Relaxed structures: Co3Ag2Al

Films of Co3Ag2Al with (100) faces were cut to different thicknesses. Each has the bulk's composition, and bare surfaces. Indices refer to the conventional cell of the ordered crystal (C2/m). The in-plane lattice was held at the bulk's, and all atoms relaxed.

The (100) surface of Co3Ag2Al (C2/m), 4.1 Å film, spin-polarized, relaxed in PBEsol (VASP):
6
Lattice="2.7342 0 0 0 7.1168 0 0 0 15.7679" pbc="T T F"
Ag 0 0.252 6.255
Co 0 3.486 6.917
Co 1.367 1.849 7.884
Al 1.367 5.408 7.884
Co 0 0.213 8.851
Ag 0 3.447 9.513

The (100) surface of Co3Ag2Al (C2/m), 8.1 Å film, spin-polarized, relaxed in PBEsol (VASP):
12
Lattice="2.7342 0 0 0 7.1168 0 0 0 19.8203" pbc="T T F"
Ag 0 0.2 6.457
Co 0 3.451 6.82
Al 1.367 5.357 7.712
Co 1.367 1.906 7.9
Co 0 0.406 9.135
Ag 0 3.473 9.454
Ag 1.367 5.633 10.366
Co 1.367 1.584 10.686
Co 0 0.084 11.92
Al 0 3.749 12.108
Co 1.367 5.655 13
Ag 1.367 1.79 13.364

The (100) surface of Co3Ag2Al (C2/m), 12.2 Å film, spin-polarized, relaxed in PBEsol (VASP):
18
Lattice="2.7342 0 0 0 7.1168 0 0 0 23.8727" pbc="T T F"
Ag 0 0.211 6.472
Co 0 3.388 6.785
Al 1.367 5.355 7.703
Co 1.367 1.872 7.954
Co 0 0.364 9.175
Ag 0 3.546 9.356
Ag 1.367 5.623 10.489
Co 1.367 1.654 10.665
Co 0 0.14 11.936
Al 0 3.699 11.936
Co 1.367 5.744 13.208
Ag 1.367 1.775 13.384
Ag 0 3.852 14.517
Co 0 7.034 14.698
Co 1.367 5.526 15.918
Al 1.367 2.042 16.17
Co 0 4.009 17.088
Ag 0 0.07 17.401

The (100) surface of Co3Ag2Al (C2/m), 16.2 Å film, spin-polarized, relaxed in PBEsol (VASP) (doubtful: the cells may differ in a second way, such as a distortion that only some of them made, so their differences needn't come from the stated change):
24
Lattice="2.7342 0 0 0 7.1168 0 0 0 27.9252" pbc="T T F"
Ag 0 0.228 6.303
Co 0 3.331 6.859
Al 1.367 5.288 7.7
Co 1.367 1.785 7.946
Co 0 0.119 8.913
Ag 0 3.357 9.513
Co 1.367 1.261 10.502
Ag 1.367 5.577 10.458
Al 0 3.934 12.07
Co 0 7.115 12.063
Ag 1.367 1.92 13.129
Co 1.367 5.634 13.344
Co 0 0.054 14.581
Ag 0 3.768 14.796
Al 1.367 1.754 15.855
Co 1.367 5.69 15.862
Co 0 4.427 17.424
Ag 0 0.112 17.467
Ag 1.367 2.331 18.412
Co 1.367 5.569 19.012
Co 0 3.903 19.98
Al 0 0.401 20.225
Co 1.367 2.357 21.067
Ag 1.367 5.461 21.622
